Relaxed structures: SnGeSeTe

In SnGeSeTe, a fraction x of the Te atoms was replaced by S. Every composition used one cell of 8 atoms with 2 of these sites, and the atoms and the lattice relaxed.

SnGeSeTe (Pm), relaxed in rVV10 (our DFT code):
{"group": "Pm", "cell": {"a": 4.757, "b": 4.232, "c": 11.801, "beta": 91.22}, "sites": [["Ge", "1a", 0.1493, 0, 0.1169], ["Ge", "1b", 0.6108, 0.5, 0.3586], ["Se", "1a", 0.481, 0, 0.865], ["Se", "1b", 0.4948, 0.5, 0.1423], ["Sn", "1a", 0.4149, 0, 0.6267], ["Sn", "1b", 0.8724, 0.5, 0.8975], ["Te", "1a", 0.0057, 0, 0.3484], ["Te", "1b", 0.971, 0.5, 0.6446]]}

SnGeSeTe (Pm), relaxed in LDA (GPAW):
{"group": "Pm", "cell": {"a": 4.507, "b": 4.081, "c": 11.143, "beta": 90.75}, "sites": [["Ge", "1a", 0.142, 0, 0.1073], ["Ge", "1b", 0.5961, 0.5, 0.3681], ["Se", "1a", 0.4798, 0, 0.8656], ["Se", "1b", 0.4904, 0.5, 0.1432], ["Sn", "1a", 0.4348, 0, 0.617], ["Sn", "1b", 0.8803, 0.5, 0.9064], ["Te", "1a", 0.9996, 0, 0.3479], ["Te", "1b", 0.9769, 0.5, 0.6445]]}

SnGeSeTe (Pm), relaxed in optB88-vdW (CP2K):
{"group": "Pm", "cell": {"a": 4.867, "b": 4.22, "c": 11.93, "beta": 91.38}, "sites": [["Ge", "1a", 0.154, 0, 0.1188], ["Ge", "1b", 0.6205, 0.5, 0.3558], ["Se", "1a", 0.4842, 0, 0.8649], ["Se", "1b", 0.4955, 0.5, 0.143], ["Sn", "1a", 0.3985, 0, 0.6294], ["Sn", "1b", 0.8693, 0.5, 0.8952], ["Te", "1a", 0.0073, 0, 0.3466], ["Te", "1b", 0.9707, 0.5, 0.6462]]}

Sn2Ge2Se2TeS (Pm), relaxed in rVV10 (our DFT code):
{"group": "Pm", "cell": {"a": 4.766, "b": 4.099, "c": 11.385, "beta": 90.18}, "sites": [["Ge", "1a", 0.1258, 0, 0.8652], ["Ge", "1b", 0.6682, 0.5, 0.6294], ["S", "1a", 0.9871, 0, 0.6588], ["Se", "1a", 0.472, 0, 0.1448], ["Se", "1b", 0.4812, 0.5, 0.8479], ["Sn", "1a", 0.423, 0, 0.3926], ["Sn", "1b", 0.8602, 0.5, 0.0986], ["Te", "1b", 0.9825, 0.5, 0.3627]]}

Sn2Ge2Se2TeS (Pm), relaxed in LDA (GPAW):
{"group": "Pm", "cell": {"a": 4.506, "b": 3.96, "c": 10.803, "beta": 90.1}, "sites": [["Ge", "1a", 0.1157, 0, 0.8722], ["Ge", "1b", 0.6635, 0.5, 0.6217], ["S", "1a", 0.9876, 0, 0.6572], ["Se", "1a", 0.4679, 0, 0.1444], ["Se", "1b", 0.4787, 0.5, 0.8497], ["Sn", "1a", 0.4369, 0, 0.401], ["Sn", "1b", 0.8671, 0.5, 0.0899], ["Te", "1b", 0.9826, 0.5, 0.3638]]}

Sn2Ge2Se2TeS (Pm), relaxed in r2SCAN+rVV10 (VASP):
{"group": "Pm", "cell": {"a": 4.709, "b": 3.997, "c": 11.098, "beta": 90.14}, "sites": [["Ge", "1a", 0.1195, 0, 0.8678], ["Ge", "1b", 0.6605, 0.5, 0.6271], ["S", "1a", 0.9749, 0, 0.6609], ["Se", "1a", 0.4824, 0, 0.1448], ["Se", "1b", 0.4705, 0.5, 0.8459], ["Sn", "1a", 0.4337, 0, 0.3933], ["Sn", "1b", 0.8674, 0.5, 0.0972], ["Te", "1b", 0.991, 0.5, 0.363]]}

Sn2Ge2Se2TeS (Pm), relaxed in optB88-vdW (CP2K):
{"group": "Pm", "cell": {"a": 4.844, "b": 4.103, "c": 11.504, "beta": 90.17}, "sites": [["Ge", "1a", 0.1323, 0, 0.8626], ["Ge", "1b", 0.6686, 0.5, 0.6316], ["S", "1a", 0.9882, 0, 0.6589], ["Se", "1a", 0.4758, 0, 0.145], ["Se", "1b", 0.484, 0.5, 0.8461], ["Sn", "1a", 0.4091, 0, 0.3906], ["Sn", "1b", 0.8601, 0.5, 0.1026], ["Te", "1b", 0.9818, 0.5, 0.3627]]}

SnGeSeS (Pm), relaxed in rVV10 (our DFT code):
{"group": "Pm", "cell": {"a": 4.547, "b": 3.99, "c": 11.27, "beta": 90.43}, "sites": [["Ge", "1a", 0.1247, 0, 0.8618], ["Ge", "1b", 0.6554, 0.5, 0.6216], ["S", "1a", 0.9973, 0, 0.6486], ["S", "1b", 0.98, 0.5, 0.3591], ["Se", "1a", 0.472, 0, 0.1477], ["Se", "1b", 0.5038, 0.5, 0.8459], ["Sn", "1a", 0.3681, 0, 0.3939], ["Sn", "1b", 0.8988, 0.5, 0.1215]]}

SnGeSeS (Pm), relaxed in optB88-vdW (CP2K):
{"group": "Pm", "cell": {"a": 4.6, "b": 3.995, "c": 11.39, "beta": 90.38}, "sites": [["Ge", "1a", 0.1311, 0, 0.8602], ["Ge", "1b", 0.6597, 0.5, 0.6232], ["S", "1a", 0.0011, 0, 0.6496], ["S", "1b", 0.9778, 0.5, 0.3589], ["Se", "1a", 0.4699, 0, 0.1486], ["Se", "1b", 0.5064, 0.5, 0.8444], ["Sn", "1a", 0.3645, 0, 0.3922], ["Sn", "1b", 0.8895, 0.5, 0.123]]}
